Relaxed structures: ZnO

Films of ZnO with (10-10) faces were cut to different thicknesses. Each has the bulk's composition, and bare surfaces. The in-plane lattice was held at the bulk's, and all atoms relaxed.

The (10-10) surface of ZnO (P63mc), 5.6 Å film, relaxed in PBEsol (GPAW):
8
Lattice="3.2318 0 0 0 5.2172 0 0 0 16.7385" pbc="T T F"
O 1.616 3.294 6.459
Zn 1.616 5.07 6.978
Zn 0 2.619 7.172
O 0 0.7 7.516
O 0 3.309 9.223
Zn 0 0.011 9.567
Zn 1.616 2.461 9.76
O 1.616 0.685 10.28

The (10-10) surface of ZnO (P63mc), 8.4 Å film, relaxed in PBEsol (GPAW):
12
Lattice="3.2318 0 0 0 5.2172 0 0 0 19.5423" pbc="T T F"
O 1.616 3.246 6.487
Zn 1.616 5.044 6.897
Zn 0 2.632 7.291
O 0 0.672 7.482
O 0 3.287 9.254
Zn 0 0.034 9.417
Zn 1.616 2.643 10.125
O 1.616 0.679 10.288
O 1.616 3.281 12.061
Zn 1.616 0.024 12.251
Zn 0 2.436 12.646
O 0 0.638 13.056

The (10-10) surface of ZnO (P63mc), 11.2 Å film, relaxed in PBEsol (GPAW):
16
Lattice="3.2318 0 0 0 5.2172 0 0 0 22.3462" pbc="T T F"
O 1.616 3.23 6.498
Zn 1.616 5.033 6.879
Zn 0 2.627 7.318
O 0 0.66 7.47
O 0 3.268 9.273
Zn 0 0.013 9.389
Zn 1.616 2.649 10.187
O 1.616 0.67 10.271
O 1.616 3.278 12.075
Zn 1.616 0.041 12.159
Zn 0 2.621 12.957
O 0 0.659 13.073
O 0 3.269 14.876
Zn 0 0.018 15.028
Zn 1.616 2.425 15.467
O 1.616 0.621 15.848
